Relaxed structures: ZnSiS3

A uniaxial stress strained ZnSiS3 along [001]. Positive strain is tensile. Indices refer to the conventional cell of the ordered crystal (Cc). The atoms and the rest of the lattice relaxed, so that the only stress is the imposed one.

ZnSiS3 (Cc), -1.5% uniaxial strain along [001], relaxed in PBEsol (VASP):
{"group": "Cc", "cell": {"a": 6.176, "b": 11.222, "c": 5.966, "beta": 101.98}, "sites": [["S", "4a", 0.1399, 0.2556, 0.9052], ["S", "4a", 0.1474, 0.4271, 0.3593], ["S", "4a", 0.1599, 0.0765, 0.38], ["Si", "4a", 0.4965, 0.0831, 0.491], ["Zn", "4a", 0.0265, 0.2441, 0.512]]}

ZnSiS3 (Cc), +1.5% uniaxial strain along [001], relaxed in PBEsol (VASP):
{"group": "Cc", "cell": {"a": 6.205, "b": 11.03, "c": 6.147, "beta": 103.63}, "sites": [["S", "4a", 0.1396, 0.2539, 0.9031], ["S", "4a", 0.1473, 0.4267, 0.3566], ["S", "4a", 0.1586, 0.0751, 0.3824], ["Si", "4a", 0.4969, 0.0831, 0.4901], ["Zn", "4a", 0.0277, 0.2441, 0.5153]]}

ZnSiS3 (Cc), +3% uniaxial strain along [001], relaxed in PBEsol (VASP):
{"group": "Cc", "cell": {"a": 6.215, "b": 10.952, "c": 6.238, "beta": 104.33}, "sites": [["S", "4a", 0.3419, 0.4254, 0.1164], ["S", "4a", 0.353, 0.0735, 0.1447], ["S", "4a", 0.3604, 0.2467, 0.5979], ["Si", "4a", 0.0028, 0.417, 0.0103], ["Zn", "4a", 0.4716, 0.2559, 0.9831]]}

ZnSiS3 (Cc), +3% uniaxial strain along [001], other dimensions held, relaxed in PBEsol (VASP):
{"group": "Cc", "cell": {"a": 6.202, "b": 11.119, "c": 6.238, "beta": 103.22}, "sites": [["S", "4a", 0.3412, 0.4235, 0.1139], ["S", "4a", 0.3556, 0.073, 0.1469], ["S", "4a", 0.3594, 0.2439, 0.5988], ["Si", "4a", 0.0029, 0.4174, 0.01], ["Zn", "4a", 0.4707, 0.2548, 0.9828]]}
